Relaxed structures: Si3C2Ge

Hydrostatic pressure was applied to Si3C2Ge. The atoms and the lattice relaxed at each pressure.

Si3C2Ge (P3m1), unstable to distortion according to a learned potential, relaxed in rev-vdW-DF2 (VASP):
{"group": "P3m1", "cell": {"a": 3.032, "c": 20.973}, "sites": [["C", "1a", 0, 0, 0.4191], ["C", "1b", "1/3", "2/3", 0.0419], ["C", "1b", "1/3", "2/3", 0.6614], ["C", "1c", "2/3", "1/3", 0.5405], ["Ge", "1a", 0, 0, 0.8902], ["Ge", "1c", "2/3", "1/3", 0.2685], ["Si", "1a", 0, 0, 0.0114], ["Si", "1a", 0, 0, 0.5097], ["Si", "1b", "1/3", "2/3", 0.1327], ["Si", "1b", "1/3", "2/3", 0.7522], ["Si", "1c", "2/3", "1/3", 0.3879], ["Si", "1c", "2/3", "1/3", 0.6308]]}

Si3C2Ge (P3m1), unstable to distortion according to a learned potential, relaxed in LDA (CP2K):
{"group": "P3m1", "cell": {"a": 2.988, "c": 20.516}, "sites": [["C", "1a", 0, 0, 0.4176], ["C", "1b", "1/3", "2/3", 0.0425], ["C", "1b", "1/3", "2/3", 0.6625], ["C", "1c", "2/3", "1/3", 0.5404], ["Ge", "1a", 0, 0, 0.8899], ["Ge", "1c", "2/3", "1/3", 0.2662], ["Si", "1a", 0, 0, 0.0117], ["Si", "1a", 0, 0, 0.5091], ["Si", "1b", "1/3", "2/3", 0.1344], ["Si", "1b", "1/3", "2/3", 0.7542], ["Si", "1c", "2/3", "1/3", 0.3861], ["Si", "1c", "2/3", "1/3", 0.6315]]}

Si3C2Ge (P3m1), at 1.5 GPa, relaxed in rev-vdW-DF2 (VASP):
{"group": "P3m1", "cell": {"a": 3.02, "c": 20.785}, "sites": [["C", "1a", 0, 0, 0.4182], ["C", "1b", "1/3", "2/3", 0.0422], ["C", "1b", "1/3", "2/3", 0.6623], ["C", "1c", "2/3", "1/3", 0.5405], ["Ge", "1a", 0, 0, 0.8896], ["Ge", "1c", "2/3", "1/3", 0.2669], ["Si", "1a", 0, 0, 0.0114], ["Si", "1a", 0, 0, 0.5094], ["Si", "1b", "1/3", "2/3", 0.1337], ["Si", "1b", "1/3", "2/3", 0.7537], ["Si", "1c", "2/3", "1/3", 0.3868], ["Si", "1c", "2/3", "1/3", 0.6314]]}

Si3C2Ge (P3m1), at 1.5 GPa, relaxed in LDA (CP2K):
{"group": "P3m1", "cell": {"a": 2.978, "c": 20.307}, "sites": [["C", "1a", 0, 0, 0.4161], ["C", "1b", "1/3", "2/3", 0.0438], ["C", "1b", "1/3", "2/3", 0.6631], ["C", "1c", "2/3", "1/3", 0.5399], ["Ge", "1a", 0, 0, 0.8901], ["Ge", "1c", "2/3", "1/3", 0.2638], ["Si", "1a", 0, 0, 0.0126], ["Si", "1a", 0, 0, 0.5084], ["Si", "1b", "1/3", "2/3", 0.1365], ["Si", "1b", "1/3", "2/3", 0.7556], ["Si", "1c", "2/3", "1/3", 0.3844], ["Si", "1c", "2/3", "1/3", 0.6319]]}

Si3C2Ge (P3m1), at 3 GPa, relaxed in rev-vdW-DF2 (VASP):
{"group": "P3m1", "cell": {"a": 3.009, "c": 20.591}, "sites": [["C", "1a", 0, 0, 0.417], ["C", "1b", "1/3", "2/3", 0.0431], ["C", "1b", "1/3", "2/3", 0.6629], ["C", "1c", "2/3", "1/3", 0.5403], ["Ge", "1a", 0, 0, 0.8896], ["Ge", "1c", "2/3", "1/3", 0.2649], ["Si", "1a", 0, 0, 0.012], ["Si", "1a", 0, 0, 0.5089], ["Si", "1b", "1/3", "2/3", 0.1353], ["Si", "1b", "1/3", "2/3", 0.755], ["Si", "1c", "2/3", "1/3", 0.3853], ["Si", "1c", "2/3", "1/3", 0.6318]]}

Si3C2Ge (P3m1), at 3 GPa, relaxed in LDA (CP2K):
{"group": "P3m1", "cell": {"a": 2.969, "c": 20.16}, "sites": [["C", "1a", 0, 0, 0.4155], ["C", "1b", "1/3", "2/3", 0.044], ["C", "1b", "1/3", "2/3", 0.6638], ["C", "1c", "2/3", "1/3", 0.54], ["Ge", "1a", 0, 0, 0.8898], ["Ge", "1c", "2/3", "1/3", 0.2625], ["Si", "1a", 0, 0, 0.0126], ["Si", "1a", 0, 0, 0.5082], ["Si", "1b", "1/3", "2/3", 0.1372], ["Si", "1b", "1/3", "2/3", 0.7568], ["Si", "1c", "2/3", "1/3", 0.3835], ["Si", "1c", "2/3", "1/3", 0.6324]]}

Si3C2Ge (P3m1), at 4.5 GPa, relaxed in rev-vdW-DF2 (VASP):
{"group": "P3m1", "cell": {"a": 3.0, "c": 20.386}, "sites": [["C", "1a", 0, 0, 0.4156], ["C", "1b", "1/3", "2/3", 0.0443], ["C", "1b", "1/3", "2/3", 0.6635], ["C", "1c", "2/3", "1/3", 0.5399], ["Ge", "1a", 0, 0, 0.8899], ["Ge", "1c", "2/3", "1/3", 0.2625], ["Si", "1a", 0, 0, 0.0129], ["Si", "1a", 0, 0, 0.5082], ["Si", "1b", "1/3", "2/3", 0.1373], ["Si", "1b", "1/3", "2/3", 0.7564], ["Si", "1c", "2/3", "1/3", 0.3836], ["Si", "1c", "2/3", "1/3", 0.6321]]}

Si3C2Ge (P3m1), at 4.5 GPa, relaxed in LDA (CP2K):
{"group": "P3m1", "cell": {"a": 2.96, "c": 20.036}, "sites": [["C", "1a", 0, 0, 0.4151], ["C", "1b", "1/3", "2/3", 0.0437], ["C", "1b", "1/3", "2/3", 0.6646], ["C", "1c", "2/3", "1/3", 0.5402], ["Ge", "1a", 0, 0, 0.8891], ["Ge", "1c", "2/3", "1/3", 0.2617], ["Si", "1a", 0, 0, 0.0122], ["Si", "1a", 0, 0, 0.5083], ["Si", "1b", "1/3", "2/3", 0.1374], ["Si", "1b", "1/3", "2/3", 0.7579], ["Si", "1c", "2/3", "1/3", 0.3829], ["Si", "1c", "2/3", "1/3", 0.6329]]}
